Ir2Rh2CoAl5 (C2/m)

This crystal was built from Ru2Rh2CoAl5 (C2/m; itself made from RuAl by substitution) by replacing Ru by Ir.

Method
Our DFT code relaxed the cell in r2SCAN, with our DFT code's soft PAW datasets, plane waves to 500 eV, Gaussian smearing of 0.1 eV. A copy was also relaxed with the hybrid HSE06 (our DFT code) and the machine-learned potential PET-OMat-S.

Computing times, on virtual CPUs of a shared AMD EPYC server
Method | k-points | One run
r2SCAN (our DFT code) | 8×8×7 | 1.8 min on 1 CPU
SCAN+rVV10 (VASP) | 8×8×7 | not given
HSE06 (our DFT code) | 8×8×7 | 62 s on 8 CPUs
HISS (our DFT code) | 8×8×7 | 75 s on 8 CPUs
PET-OMat-S | n/a | under 1 s on 1 CPU
One run is the wall time to compute the 10-atom cell from scratch, at fixed geometry with those k-points, plus any analysis of its bands, orbitals and charges, which differs between methods.

The properties listed below are for a state with no moment on Co. HSE06 tends to make a metal's bands too wide and its moments too large, so a GGA is often nearer to measurement. The density of states is a broadened average over interpolated bands, and can be 20% or more from the value at the Fermi level itself.

Structure
The crystal is monoclinic (C2/m). Its primitive cell in JSON:
{"lattice_angstrom": [[6.2665, -2.0921, 0.0016], [6.2665, 2.0921, 0.0016], [-1.3913, 0.0, 4.9401]], "species": ["Al", "Al", "Al", "Al", "Al", "Co", "Ir", "Ir", "Rh", "Rh"], "fractional": [[0.8035, 0.8035, 0.7036], [0.1965, 0.1965, 0.2964], [0.5962, 0.5962, 0.9038], [0.0, 0.0, 0.5], [0.4038, 0.4038, 0.0962], [0.0, 0.0, 0.0], [0.8016, 0.8016, 0.1985], [0.1984, 0.1984, 0.8015], [0.4, 0.4, 0.5994], [0.6, 0.6, 0.4006]]}

Properties
Property | Method and value
Formation energy (eV/atom) | r2SCAN gives −0.981, HSE06 gives −1.092, PET-OMat-S gives −0.929
Volume per atom (Å³) | r2SCAN gives 12.95, HSE06 gives 12.84, PET-OMat-S gives 13.26
Bulk modulus (GPa) | r2SCAN gives 224, PET-OMat-S gives 199
Density of states within 0.4 eV of E_F (states/eV per atom) | r2SCAN gives 0.35, HSE06 gives 0.24

It has no band gap in r2SCAN. It has none in HSE06 or HISS either.

Stability
At 0 K, PBEsol in our DFT code finds no imaginary vibration at the zone centre.